Relaxed structures: Ta3AlB8

The amount of Cl in Ta3AlB8 was varied, by putting it in place of one B atom (site 1 of 2) in cells of 36 and 12 atoms. In each cell the atoms and the lattice relaxed.

Ta3AlB8 (P6/mmm), relaxed in vdW-DF-cx (Quantum ESPRESSO):
{"group": "P6/mmm", "cell": {"a": 3.047, "c": 13.457}, "sites": [["Al", "1b", 0, 0, 0.5], ["B", "4h", "1/3", "2/3", 0.124], ["B", "4h", "1/3", "2/3", 0.3782], ["Ta", "1a", 0, 0, 0], ["Ta", "2e", 0, 0, 0.2453]]}

Ta3AlB8 (P6/mmm), relaxed in rSCAN (VASP):
{"group": "P6/mmm", "cell": {"a": 3.043, "c": 13.445}, "sites": [["Al", "1b", 0, 0, 0.5], ["B", "4h", "1/3", "2/3", 0.1246], ["B", "4h", "1/3", "2/3", 0.3801], ["Ta", "1a", 0, 0, 0], ["Ta", "2e", 0, 0, 0.2461]]}

Ta3AlB8 (P6/mmm), relaxed in HSE06 (our DFT code):
{"group": "P6/mmm", "cell": {"a": 3.041, "c": 13.436}, "sites": [["Al", "1b", 0, 0, 0.5], ["B", "4h", "1/3", "2/3", 0.1243], ["B", "4h", "1/3", "2/3", 0.3791], ["Ta", "1a", 0, 0, 0], ["Ta", "2e", 0, 0, 0.2455]]}

Cl substituting for B (site 1 of 2) in Ta3AlB8 (P6/mmm), 4.17% Cl, relaxed in r2SCAN (our DFT code):
36
Lattice="4.5883 2.6014 0.1166 0.0413 -5.2743 0.1166 -0.5054 0.2918 -14.4514" pbc="T T T"
B 0.781 -3.952 -13.054
B 2.155 -1.33 -13.021
B 3.744 1.422 -13.021
B 0.654 -0.41 -12.949
B 2.238 -3.011 -12.832
Ta 2.339 0.399 -11.572
Cl -0.299 -3.328 -11.47
Ta -0.012 -0.072 -10.325
Ta 1.613 -2.603 -10.208
B 1.519 0.872 -8.658
B 0.045 -3.527 -8.556
B 0.005 -1.763 -8.615
B 1.543 -0.875 -8.591
B 3.044 1.725 -8.591
B 3.086 -1.773 -8.498
Al -0.058 0.027 -7.065
Al 3.005 0.015 -6.998
Al 1.504 -2.614 -6.948
B -0.066 -1.717 -5.354
B 1.455 0.909 -5.357
B -0.055 -3.469 -5.319
B 1.472 -0.85 -5.331
B 2.987 1.775 -5.331
B 3.01 -1.734 -5.237
Ta 1.418 -2.573 -3.498
Ta 2.939 0.053 -3.512
Ta 4.494 -2.592 -3.382
B 1.353 -0.772 -1.89
B 1.386 -4.301 -1.819
B 2.901 -3.436 -1.773
B 2.88 -1.673 -1.828
B 4.411 -0.798 -1.76
B 4.404 0.967 -1.828
Ta 1.29 -2.491 -0.212
Ta 2.87 0.093 -0.159
Ta 4.359 -2.522 -0.095

Cl substituting for B (site 1 of 2) in Ta3AlB8 (P6/mmm), 4.17% Cl, relaxed in PBEsol (our DFT code):
36
Lattice="4.5987 2.6071 0.1026 0.0416 -5.2861 0.1026 -0.454 0.2621 -14.1121" pbc="T T T"
B 0.859 -4.005 -12.696
B 2.238 -1.394 -12.619
B 0.75 -0.462 -12.597
B 3.845 1.389 -12.619
B 2.336 -3.075 -12.494
Cl -0.239 -3.371 -11.256
Ta 2.41 0.362 -11.187
Ta -0.03 -0.117 -10.181
Ta 1.647 -2.572 -10.079
B 1.53 0.87 -8.568
B 0.019 -1.782 -8.487
B 1.562 -0.877 -8.487
B 3.059 1.716 -8.487
B 0.06 -3.544 -8.426
B 3.112 -1.781 -8.384
Al -0.035 0.016 -6.933
Al 3.041 -0.002 -6.876
Al 1.529 -2.634 -6.83
B -0.056 -3.477 -5.213
B -0.068 -1.718 -5.236
B 1.475 -0.854 -5.219
B 1.459 0.911 -5.247
B 2.995 1.779 -5.219
B 3.014 -1.738 -5.133
Ta 1.427 -2.583 -3.412
Ta 2.949 0.05 -3.424
Ta 4.51 -2.601 -3.309
B 1.403 -4.319 -1.757
B 2.9 -1.683 -1.766
B 1.369 -0.779 -1.825
B 4.426 0.96 -1.766
B 2.92 -3.452 -1.723
B 4.432 -0.806 -1.707
Ta 1.316 -2.504 -0.187
Ta 4.387 -2.543 -0.084
Ta 2.893 0.083 -0.104

Cl substituting for B (site 1 of 2) in Ta3AlB8 (P6/mmm), 4.17% Cl, relaxed in HSE06 (our DFT code):
36
Lattice="4.5877 2.6016 0.1104 0.0408 -5.2739 0.1104 -0.4815 0.278 -14.3141" pbc="T T T"
B 0.808 -3.967 -12.895
B 2.191 -1.359 -12.848
B 0.698 -0.433 -12.793
B 3.788 1.406 -12.848
B 2.28 -3.038 -12.683
Cl -0.261 -3.35 -11.408
Ta 2.374 0.379 -11.407
Ta -0.021 -0.084 -10.274
Ta 1.618 -2.59 -10.164
B 0.006 -1.766 -8.573
B 1.542 -0.872 -8.556
B 1.518 0.873 -8.627
B 3.042 1.724 -8.556
B 0.047 -3.528 -8.518
B 3.088 -1.772 -8.462
Al -0.051 0.024 -7.016
Al 3.015 0.009 -6.953
Al 1.509 -2.618 -6.905
B -0.055 -3.469 -5.281
B -0.066 -1.716 -5.31
B 1.474 -0.852 -5.291
B 1.457 0.908 -5.316
B 2.989 1.774 -5.291
B 3.009 -1.734 -5.2
Ta 1.422 -2.576 -3.465
Ta 2.943 0.05 -3.483
Ta 4.498 -2.594 -3.354
B 1.361 -0.776 -1.86
B 1.393 -4.305 -1.788
B 2.886 -1.676 -1.8
B 4.41 0.962 -1.8
B 2.908 -3.441 -1.749
B 4.417 -0.801 -1.734
Ta 1.301 -2.493 -0.194
Ta 4.365 -2.53 -0.084
Ta 2.882 0.085 -0.116

Cl substituting for B (site 1 of 2) in Ta3AlB8 (P6/mmm), 12.5% Cl, relaxed in r2SCAN (our DFT code):
12
Lattice="3.039 0 0 -1.5195 2.6319 0 0 0 16.3758" pbc="T T T"
B 1.52 0.877 0.379
Cl 0 1.755 3.372
Ta 0 0 5.191
B 0 1.755 6.893
B 1.52 0.877 6.963
Al 0 0 8.576
B 1.52 0.877 10.215
B 0 1.755 10.2
Ta 0 0 11.979
B 1.52 0.877 13.638
B 0 1.755 13.68
Ta 0 0 15.357

Cl substituting for B (site 1 of 2) in Ta3AlB8 (P6/mmm), 12.5% Cl, relaxed in PBEsol (our DFT code):
12
Lattice="3.0308 0 0 -1.5154 2.6247 0 0 0 15.8999" pbc="T T T"
B 1.515 0.875 0.536
Cl 0 1.75 3.114
Ta 0 0 4.914
B 0 1.75 6.604
B 1.515 0.875 6.663
Al 0 0 8.289
B 1.515 0.875 9.93
B 0 1.75 9.916
Ta 0 0 11.674
B 1.515 0.875 13.324
B 0 1.75 13.362
Ta 0 0 15.025

Cl substituting for B (site 1 of 2) in Ta3AlB8 (P6/mmm), 12.5% Cl, relaxed in vdW-DF-cx (Quantum ESPRESSO):
12
Lattice="3.0355 0 0 -1.5178 2.6289 0 0 0 15.9509" pbc="T T T"
B 1.518 0.876 0.56
Cl 0 1.753 3.095
Ta 0 0 4.91
B 0 1.753 6.612
B 1.518 0.876 6.674
Al 0 0 8.309
B 0 1.753 9.947
B 1.518 0.876 9.962
Ta 0 0 11.719
B 1.518 0.876 13.378
B 0 1.753 13.419
Ta 0 0 15.095

Cl substituting for B (site 1 of 2) in Ta3AlB8 (P6/mmm), 12.5% Cl, relaxed in rSCAN (VASP):
12
Lattice="3.0361 0 0 -1.5181 2.6293 0 0 0 16.3569" pbc="T T T"
B 1.518 0.876 0.39
Cl 0 1.753 3.365
Ta 0 0 5.184
B 0 1.753 6.891
B 1.518 0.876 6.961
Al 0 0 8.563
B 1.518 0.876 10.191
B 0 1.753 10.177
Ta 0 0 11.96
B 1.518 0.876 13.622
B 0 1.753 13.666
Ta 0 0 15.35

Cl substituting for B (site 1 of 2) in Ta3AlB8 (P6/mmm), 12.5% Cl, relaxed in HSE06 (our DFT code):
12
Lattice="3.0326 0 0 -1.5163 2.6263 0 0 0 16.6069" pbc="T T T"
B 1.516 0.875 0.288
Cl 0 1.751 3.53
Ta 0 0 5.336
B 0 1.751 7.039
B 1.516 0.875 7.108
Al 0 0 8.717
B 0 1.751 10.347
B 1.516 0.875 10.359
Ta 0 0 12.12
B 1.516 0.875 13.782
B 0 1.751 13.825
Ta 0 0 15.496
